Relaxed structures: CaGa4O7

A uniaxial stress strained CaGa4O7 along [010]. Positive strain is tensile. The atoms and the rest of the lattice relaxed, so that the only stress is the imposed one.

CaGa4O7 (C2/c), +0.5% uniaxial strain along [010], relaxed in r2SCAN (VASP):
{"group": "C2/c", "cell": {"a": 13.124, "b": 9.193, "c": 5.63, "beta": 104.8}, "sites": [["Ca", "4e", 0, 0.2073, 0.25], ["Ga", "8f", 0.1211, 0.4365, 0.7442], ["Ga", "8f", 0.1595, 0.0855, 0.813], ["O", "4e", 0, 0.4639, 0.25], ["O", "8f", 0.1135, 0.2502, 0.636], ["O", "8f", 0.1137, 0.0654, 0.0937], ["O", "8f", 0.193, 0.4385, 0.08]]}

CaGa4O7 (C2/c), +0.5% uniaxial strain along [010], relaxed in PBEsol (VASP):
{"group": "C2/c", "cell": {"a": 13.084, "b": 9.177, "c": 5.612, "beta": 104.76}, "sites": [["Ca", "4e", 0, 0.2079, 0.25], ["Ga", "8f", 0.1208, 0.4357, 0.7417], ["Ga", "8f", 0.1591, 0.0852, 0.8147], ["O", "4e", 0, 0.4632, 0.25], ["O", "8f", 0.1128, 0.2491, 0.6345], ["O", "8f", 0.1133, 0.0667, 0.0964], ["O", "8f", 0.1929, 0.4381, 0.0786]]}

CaGa4O7 (C2/c), +1% uniaxial strain along [010], relaxed in r2SCAN (VASP):
{"group": "C2/c", "cell": {"a": 13.092, "b": 9.239, "c": 5.623, "beta": 104.78}, "sites": [["Ca", "4e", 0, 0.2085, 0.25], ["Ga", "8f", 0.1212, 0.4359, 0.7432], ["Ga", "8f", 0.159, 0.0854, 0.8137], ["O", "4e", 0, 0.4644, 0.25], ["O", "8f", 0.1134, 0.0654, 0.0952], ["O", "8f", 0.1134, 0.2499, 0.6374], ["O", "8f", 0.1932, 0.4393, 0.0794]]}

CaGa4O7 (C2/c), +1% uniaxial strain along [010], relaxed in PBEsol (VASP):
{"group": "C2/c", "cell": {"a": 13.055, "b": 9.222, "c": 5.604, "beta": 104.73}, "sites": [["Ca", "4e", 0, 0.2089, 0.25], ["Ga", "8f", 0.121, 0.4353, 0.7415], ["Ga", "8f", 0.1587, 0.0852, 0.8146], ["O", "4e", 0, 0.4636, 0.25], ["O", "8f", 0.1127, 0.2491, 0.6356], ["O", "8f", 0.1129, 0.0666, 0.0972], ["O", "8f", 0.1931, 0.4386, 0.0788]]}

CaGa4O7 (C2/c), +1.5% uniaxial strain along [010], relaxed in r2SCAN (VASP):
{"group": "C2/c", "cell": {"a": 13.062, "b": 9.284, "c": 5.615, "beta": 104.72}, "sites": [["Ca", "4e", 0, 0.2096, 0.25], ["Ga", "8f", 0.1213, 0.4353, 0.7427], ["Ga", "8f", 0.1586, 0.0852, 0.8136], ["O", "4e", 0, 0.465, 0.25], ["O", "8f", 0.113, 0.0654, 0.0959], ["O", "8f", 0.1135, 0.2497, 0.6383], ["O", "8f", 0.1934, 0.4398, 0.0793]]}

CaGa4O7 (C2/c), +1.5% uniaxial strain along [010], relaxed in PBEsol (VASP):
{"group": "C2/c", "cell": {"a": 13.025, "b": 9.268, "c": 5.597, "beta": 104.7}, "sites": [["Ca", "4e", 0, 0.2099, 0.25], ["Ga", "8f", 0.1211, 0.4348, 0.7413], ["Ga", "8f", 0.1582, 0.0852, 0.8145], ["O", "4e", 0, 0.4639, 0.25], ["O", "8f", 0.1126, 0.0664, 0.0979], ["O", "8f", 0.1127, 0.2491, 0.6366], ["O", "8f", 0.1933, 0.439, 0.079]]}

CaGa4O7 (C2/c), +1.5% uniaxial strain along [010], other dimensions held, relaxed in r2SCAN (VASP):
{"group": "C2/c", "cell": {"a": 13.153, "b": 9.284, "c": 5.636, "beta": 104.83}, "sites": [["Ca", "4e", 0, 0.2082, 0.25], ["Ga", "8f", 0.121, 0.4356, 0.7432], ["Ga", "8f", 0.1593, 0.085, 0.8144], ["O", "4e", 0, 0.4651, 0.25], ["O", "8f", 0.1133, 0.2497, 0.6394], ["O", "8f", 0.1135, 0.0648, 0.0952], ["O", "8f", 0.1934, 0.4409, 0.079]]}

CaGa4O7 (C2/c), +1.5% uniaxial strain along [010], other dimensions held, relaxed in PBEsol (VASP):
{"group": "C2/c", "cell": {"a": 13.115, "b": 9.268, "c": 5.619, "beta": 104.8}, "sites": [["Ca", "4e", 0, 0.2085, 0.25], ["Ga", "8f", 0.1208, 0.4351, 0.7419], ["Ga", "8f", 0.1588, 0.0849, 0.8145], ["O", "4e", 0, 0.4641, 0.25], ["O", "8f", 0.1126, 0.2491, 0.6374], ["O", "8f", 0.1129, 0.0659, 0.0965], ["O", "8f", 0.1933, 0.4403, 0.0786]]}
